Computed properties of VW2MoC4 (Pmm2)

This crystal was modelled from TaW2MoC4 (Pmm2; itself made from WMoC2 by substitution) by replacing Ta by V.

The DFT code relaxed the cell in PBEsol, with the DFT code's soft PAW datasets, plane waves to 420 eV, Gaussian smearing of 0.1 eV. A copy was also relaxed with the machine-learned potential SevenNet-0.

Computing times, on virtual CPUs of a shared Intel Xeon (Granite Rapids) server
Method | k-points | One run
PBEsol | 13×7×7 | 93 s on 1 CPU
r2SCAN | 13×7×7 | 74 s on 1 CPU
SevenNet-0 | n/a | under 1 s on 1 CPU
One run is the wall time to compute the 8-atom cell from scratch, at fixed geometry with those k-points, plus any analysis of its bands, orbitals and charges, which differs between methods.

The formation energy's elemental references include diamond-cubic C. The resistivity is only the part that phonons cause in a perfect, ordered crystal, by the Boltzmann equation with harmonic phonons and no thermal expansion. In tests, half of 39 compounds measured 1.2 to 2 times PBEsol's, in part from their defects. A third measured more, carbides often several times as much, and a few somewhat less. Spin-orbit coupling is left out, and can matter with W: in tests with Ta, W, Re, Ir and Pt, leaving it out put the resistivity 4 to 36% low. The mean over directions is the inverse of the mean conductivity, and is near a polycrystal's value.

Method | Formation energy (eV/atom) | Volume per atom (Å³) | Resistivity from phonons at 300 K (mean over directions), in μΩ cm | Bulk modulus (GPa)
PBEsol | −0.215 | 9.96 | 22.1 | 367
SevenNet-0 | −0.179 | 10.21 | n/a | 351

It has no band gap in PBEsol, and the states at the Fermi level are mainly V d, W d and C p.

At 0 K, PBEsol finds no imaginary vibration in a supercell of 96 atoms.

{"space_group": "Pmm2 (No. 25)", "abc_angstrom": [2.876, 5.569, 4.975], "angles": [90, 90, 90], "sites": [["C", "2g", 0, 0.2521, 0.9976], ["C", "2h", 0.5, 0.2519, 0.5024], ["Mo", "1c", 0.5, 0, 0.8348], ["V", "1d", 0.5, 0.5, 0.8343], ["W", "1a", 0, 0, 0.3317], ["W", "1b", 0, 0.5, 0.3325]]}